Relaxed structures: Li3Cl2Br

In Li3Cl2Br, a fraction x of the Br atoms was replaced by I. Every composition used one cell of 12 atoms with 2 of these sites, and the atoms and the lattice relaxed.

Li3Cl2Br (I4/mmm), relaxed in PBEsol (GPAW):
{"group": "I4/mmm", "cell": {"a": 3.685, "c": 15.563}, "sites": [["Br", "2b", 0, 0, 0.5], ["Cl", "4e", 0, 0, 0.1684], ["Li", "2a", 0, 0, 0], ["Li", "4e", 0, 0, 0.3274]]}

Li3Cl2Br (I4/mmm), relaxed in PBEsol+D3(BJ) (VASP):
{"group": "I4/mmm", "cell": {"a": 3.614, "c": 15.259}, "sites": [["Br", "2b", 0, 0, 0.5], ["Cl", "4e", 0, 0, 0.1683], ["Li", "2a", 0, 0, 0], ["Li", "4e", 0, 0, 0.3274]]}

Li3Cl2Br (I4/mmm), relaxed in r2SCAN+D3(BJ) (GPAW):
{"group": "I4/mmm", "cell": {"a": 3.685, "c": 15.571}, "sites": [["Br", "2b", 0, 0, 0.5], ["Cl", "4e", 0, 0, 0.1687], ["Li", "2a", 0, 0, 0], ["Li", "4e", 0, 0, 0.3275]]}

Li3Cl2Br (I4/mmm), relaxed in LDA (SIESTA):
{"group": "I4/mmm", "cell": {"a": 3.625, "c": 15.309}, "sites": [["Br", "2b", 0, 0, 0.5], ["Cl", "4e", 0, 0, 0.1681], ["Li", "2a", 0, 0, 0], ["Li", "4e", 0, 0, 0.3276]]}

Li6Cl4IBr (Cmmm), unstable to distortion according to a learned potential, relaxed in PBEsol+D3(BJ) (VASP):
{"group": "Cmmm", "cell": {"a": 5.249, "b": 15.477, "c": 5.245}, "sites": [["Br", "2d", 0, 0, 0.5], ["Cl", "4i", 0, 0.1681, 0], ["Cl", "4j", 0, 0.3292, 0.5], ["I", "2b", 0, 0.5, 0], ["Li", "2a", 0, 0, 0], ["Li", "2c", 0, 0.5, 0.5], ["Li", "4i", 0, 0.3203, 0], ["Li", "4j", 0, 0.1722, 0.5]]}

Li6Cl4IBr (Cmmm), unstable to distortion according to a learned potential, relaxed in r2SCAN+D3(BJ) (GPAW):
{"group": "Cmmm", "cell": {"a": 5.36, "b": 15.812, "c": 5.355}, "sites": [["Br", "2d", 0, 0, 0.5], ["Cl", "4i", 0, 0.169, 0], ["Cl", "4j", 0, 0.3287, 0.5], ["I", "2b", 0, 0.5, 0], ["Li", "2a", 0, 0, 0], ["Li", "2c", 0, 0.5, 0.5], ["Li", "4i", 0, 0.3203, 0], ["Li", "4j", 0, 0.1723, 0.5]]}

Li6Cl4IBr (Cmmm), unstable to distortion according to a learned potential, relaxed in LDA (SIESTA):
{"group": "Cmmm", "cell": {"a": 5.27, "b": 15.554, "c": 5.266}, "sites": [["Br", "2d", 0, 0, 0.5], ["Cl", "4i", 0, 0.168, 0], ["Cl", "4j", 0, 0.3294, 0.5], ["I", "2b", 0, 0.5, 0], ["Li", "2a", 0, 0, 0], ["Li", "2c", 0, 0.5, 0.5], ["Li", "4i", 0, 0.3205, 0], ["Li", "4j", 0, 0.1719, 0.5]]}

Li3Cl2I (I4/mmm), relaxed in PBEsol+D3(BJ) (VASP):
{"group": "I4/mmm", "cell": {"a": 3.803, "c": 15.657}, "sites": [["Cl", "4e", 0, 0, 0.1703], ["I", "2b", 0, 0, 0.5], ["Li", "2a", 0, 0, 0], ["Li", "4e", 0, 0, 0.3208]]}

Li3Cl2I (started in I4/mmm), relaxed in LDA (SIESTA):
{"group": "Fmmm", "cell": {"a": 5.403, "b": 5.403, "c": 15.752}, "sites": [["Cl", "8i", 0, 0, 0.1701], ["I", "4b", 0, 0, 0.5], ["Li", "4a", 0, 0, 0], ["Li", "8i", 0, 0, 0.321]]}
